Relaxed structures: InGa3Te4

A uniaxial stress strained InGa3Te4 along [1-100]. Positive strain is tensile. The atoms and the rest of the lattice relaxed, so that the only stress is the imposed one.

InGa3Te4 (P3m1), relaxed in rVV10 (Quantum ESPRESSO):
{"group": "P3m1", "cell": {"a": 4.239, "c": 16.864}, "sites": [["Ga", "1a", 0, 0, 0.5834], ["Ga", "1b", "1/3", "2/3", 0.0726], ["Ga", "1b", "1/3", "2/3", 0.9252], ["In", "1a", 0, 0, 0.4257], ["Te", "1a", 0, 0, 0.1466], ["Te", "1a", 0, 0, 0.8511], ["Te", "1c", "2/3", "1/3", 0.3372], ["Te", "1c", "2/3", "1/3", 0.6582]]}

InGa3Te4 (P3m1), relaxed in r2SCAN+D4 (our DFT code):
{"group": "P3m1", "cell": {"a": 4.136, "c": 17.236}, "sites": [["Ga", "1a", 0, 0, 0.5805], ["Ga", "1b", "1/3", "2/3", 0.0691], ["Ga", "1b", "1/3", "2/3", 0.9281], ["In", "1a", 0, 0, 0.4293], ["Te", "1a", 0, 0, 0.14], ["Te", "1a", 0, 0, 0.857], ["Te", "1c", "2/3", "1/3", 0.3439], ["Te", "1c", "2/3", "1/3", 0.6521]]}

InGa3Te4 (P3m1), -1.5% uniaxial strain along [1-100], relaxed in rVV10 (our DFT code):
{"group": "Cm", "cell": {"a": 7.231, "b": 4.255, "c": 16.977, "beta": 90.01}, "sites": [["Ga", "2a", 0.3369, 0, 0.9282], ["Ga", "2a", 0.337, 0, 0.0744], ["Ga", "2a", 0.4982, 0.5, 0.417], ["In", "2a", 0.4988, 0.5, 0.5735], ["Te", "2a", 0.0017, 0, 0.8545], ["Te", "2a", 0.0018, 0, 0.148], ["Te", "2a", 0.1627, 0.5, 0.6619], ["Te", "2a", 0.1629, 0.5, 0.3426]]}

InGa3Te4 (P3m1), -0.75% uniaxial strain along [1-100], relaxed in rVV10 (our DFT code):
{"group": "Cm", "cell": {"a": 7.286, "b": 4.247, "c": 16.94, "beta": 90.01}, "sites": [["Ga", "2a", 0.3349, 0, 0.928], ["Ga", "2a", 0.3349, 0, 0.0745], ["Ga", "2a", 0.4993, 0.5, 0.4168], ["In", "2a", 0.4996, 0.5, 0.5737], ["Te", "2a", 0.0006, 0, 0.8545], ["Te", "2a", 0.0007, 0, 0.148], ["Te", "2a", 0.1649, 0.5, 0.6619], ["Te", "2a", 0.165, 0.5, 0.3426]]}

InGa3Te4 (P3m1), +0.75% uniaxial strain along [1-100], relaxed in rVV10 (our DFT code):
{"group": "Cm", "cell": {"a": 7.396, "b": 4.231, "c": 16.87, "beta": 90.0}, "sites": [["Ga", "2a", 0.1683, 0.5, 0.9276], ["Ga", "2a", 0.1684, 0.5, 0.0749], ["Ga", "2a", 0.4991, 0.5, 0.4165], ["In", "2a", 0.4995, 0.5, 0.5741], ["Te", "2a", 0.0008, 0, 0.8545], ["Te", "2a", 0.0008, 0, 0.148], ["Te", "2a", 0.3315, 0, 0.6618], ["Te", "2a", 0.3316, 0, 0.3426]]}

InGa3Te4 (P3m1), +1.5% uniaxial strain along [1-100], relaxed in rVV10 (our DFT code) (doubtful):
{"group": "Cm", "cell": {"a": 7.452, "b": 4.222, "c": 16.833, "beta": 90.01}, "sites": [["Ga", "2a", 0.1711, 0.5, 0.9274], ["Ga", "2a", 0.1712, 0.5, 0.0751], ["Ga", "2a", 0.4971, 0.5, 0.4163], ["In", "2a", 0.4978, 0.5, 0.5743], ["Te", "2a", 0.0027, 0, 0.8545], ["Te", "2a", 0.0028, 0, 0.148], ["Te", "2a", 0.3286, 0, 0.6619], ["Te", "2a", 0.3288, 0, 0.3425]]}

InGa3Te4 (P3m1), +1.5% uniaxial strain along [1-100], other dimensions held, relaxed in rVV10 (our DFT code):
{"group": "Cm", "cell": {"a": 7.452, "b": 4.239, "c": 16.907, "beta": 90.0}, "sites": [["Ga", "2a", 0.1695, 0.5, 0.9276], ["Ga", "2a", 0.1695, 0.5, 0.0749], ["Ga", "2a", 0.4984, 0.5, 0.4166], ["In", "2a", 0.499, 0.5, 0.5741], ["Te", "2a", 0.0015, 0, 0.855], ["Te", "2a", 0.0015, 0, 0.1475], ["Te", "2a", 0.3303, 0, 0.6612], ["Te", "2a", 0.3304, 0, 0.3432]]}
